Relaxed structures: MgGeO3

Films of MgGeO3 with (001) faces were cut to different thicknesses. Each has the bulk's composition, and bare surfaces. Indices refer to the conventional cell of the ordered crystal (C2/m). The in-plane lattice was held at the bulk's, and all atoms relaxed.

MgGeO3 (C2/m), relaxed in PBE (GPAW):
{"group": "C2/m", "cell": {"a": 12.113, "b": 3.031, "c": 6.182, "beta": 106.0}, "sites": [["Ge", "4i", 0.1586, 0.5, 0.3164], ["Mg", "4i", 0.0949, 0, 0.8008], ["O", "4i", 0.0054, 0.5, 0.2545], ["O", "4i", 0.1756, 0, 0.5511], ["O", "4i", 0.1764, 0, 0.1327]]}

The (001) surface of MgGeO3 (C2/m), 5.9 Å film, relaxed in PBE (GPAW):
10
Lattice="3.0305 0 0 -1.5152 6.0511 0 0 0 17.3752" pbc="T T F"
O 0 2.225 6.527
O 0 5.764 6.932
Mg 1.515 4.587 7.075
Ge 1.515 1.497 7.454
O 1.515 3.24 8.549
O 0 1.109 8.827
Ge 0 2.851 9.921
Mg 1.515 5.813 10.3
O 0 4.636 10.443
O 1.515 2.124 10.848

The (001) surface of MgGeO3 (C2/m), 11.8 Å film, relaxed in PBE (GPAW):
20
Lattice="3.0305 0 0 -1.5152 6.0511 0 0 0 23.2958" pbc="T T F"
O 0 2.18 6.49
O 0 5.824 6.939
Mg 1.515 4.715 7.164
Ge 1.515 1.542 7.414
O 1.515 3.23 8.439
O 0 1.201 8.918
Ge 0 2.956 9.773
O 0 4.741 10.09
Mg 1.515 5.881 10.444
O 1.515 2.429 10.874
O 0 0.217 12.422
Mg 1.515 2.816 12.851
O 0 3.956 13.205
Ge 0 5.741 13.523
O 1.515 1.445 14.378
O 1.515 5.467 14.857
Ge 0 1.105 15.882
Mg 1.515 3.983 16.132
O 0 2.873 16.356
O 1.515 0.466 16.806

The (001) surface of MgGeO3 (C2/m), 17.8 Å film, relaxed in PBE (GPAW) (doubtful):
30
Lattice="3.0305 0 0 -1.5152 6.0511 0 0 0 29.2164" pbc="T T F"
O 0 2.18 6.476
O 0 5.826 6.924
Mg 1.515 4.719 7.156
Ge 1.515 1.542 7.399
O 1.515 3.23 8.424
O 0 1.201 8.906
Ge 0 2.957 9.756
O 0 4.745 10.068
Mg 1.515 5.882 10.437
O 1.515 2.431 10.859
O 0 0.213 12.422
Mg 1.515 2.86 12.825
O 0 3.984 13.139
Ge 0 5.733 13.512
O 1.515 1.461 14.309
O 1.515 5.534 14.907
Ge 0 1.262 15.704
O 0 3.011 16.077
Mg 1.515 4.135 16.391
O 1.515 0.731 16.794
O 1.515 4.564 18.357
Mg 1.515 1.112 18.779
O 0 2.25 19.148
Ge 0 4.037 19.461
O 0 5.794 20.31
O 1.515 3.765 20.792
Ge 1.515 5.453 21.817
Mg 1.515 2.276 22.061
O 0 1.169 22.292
O 0 4.815 22.74
